Relaxed structures: Fe3Ni2

Films of Fe3Ni2 with (100) faces were cut to different thicknesses. Each has the bulk's composition, and bare surfaces. The in-plane lattice was held at the bulk's, and all atoms relaxed.

Fe3Ni2 (Pmna), spin-polarized, relaxed in PBEsol:
{"group": "Pmna", "cell": {"a": 4.007, "b": 2.429, "c": 11.277}, "sites": [["Fe", "2a", 0, 0, 0], ["Fe", "4h", 0, 0.2874, 0.6056], ["Ni", "4h", 0, 0.2812, 0.195]]}

The (100) surface of Fe3Ni2 (Pmna), 4.0 Å film, spin-polarized, relaxed in PBEsol:
10
Lattice="2.4295 0 0 0 11.2772 0 0 0 15.0036" pbc="T T F"
Fe 0 5.639 6.295
Ni 0.74 3.355 6.436
Ni 1.69 7.922 6.436
Fe 1.776 1.155 6.766
Fe 0.654 10.122 6.766
Fe 1.776 4.483 8.238
Fe 0.654 6.794 8.238
Ni 0.74 2.284 8.568
Ni 1.69 8.994 8.568
Fe 0 0 8.708

The (100) surface of Fe3Ni2 (Pmna), 6.0 Å film, spin-polarized, relaxed in PBEsol:
15
Lattice="2.4295 0 0 0 11.2772 0 0 0 17.0072" pbc="T T F"
Ni 0.871 3.441 6.495
Fe 0 5.639 6.502
Ni 1.558 7.837 6.495
Fe 1.803 1.187 6.57
Fe 0.626 10.091 6.57
Fe 0 0 8.504
Ni 0.638 2.247 8.504
Fe 1.772 4.471 8.504
Fe 0.657 6.806 8.504
Ni 1.792 9.03 8.504
Fe 1.803 1.187 10.438
Fe 0.626 10.091 10.438
Ni 0.871 3.441 10.512
Fe 0 5.639 10.505
Ni 1.558 7.837 10.512

The (100) surface of Fe3Ni2 (Pmna), 8.0 Å film, spin-polarized, relaxed in PBEsol:
20
Lattice="2.4295 0 0 0 11.2772 0 0 0 19.0107" pbc="T T F"
Ni 0.832 3.412 6.485
Fe 0 5.639 6.511
Ni 1.597 7.865 6.485
Fe 1.802 1.166 6.592
Fe 0.628 10.111 6.592
Ni 0.674 2.208 8.507
Fe 1.737 4.441 8.464
Fe 0.692 6.837 8.464
Ni 1.755 9.07 8.507
Fe 0 0 8.559
Fe 1.737 1.198 10.547
Ni 0.674 3.431 10.504
Fe 0 5.639 10.452
Ni 1.755 7.846 10.504
Fe 0.692 10.079 10.547
Fe 1.802 4.472 12.419
Fe 0.628 6.805 12.419
Fe 0 0 12.5
Ni 0.832 2.226 12.526
Ni 1.597 9.051 12.526
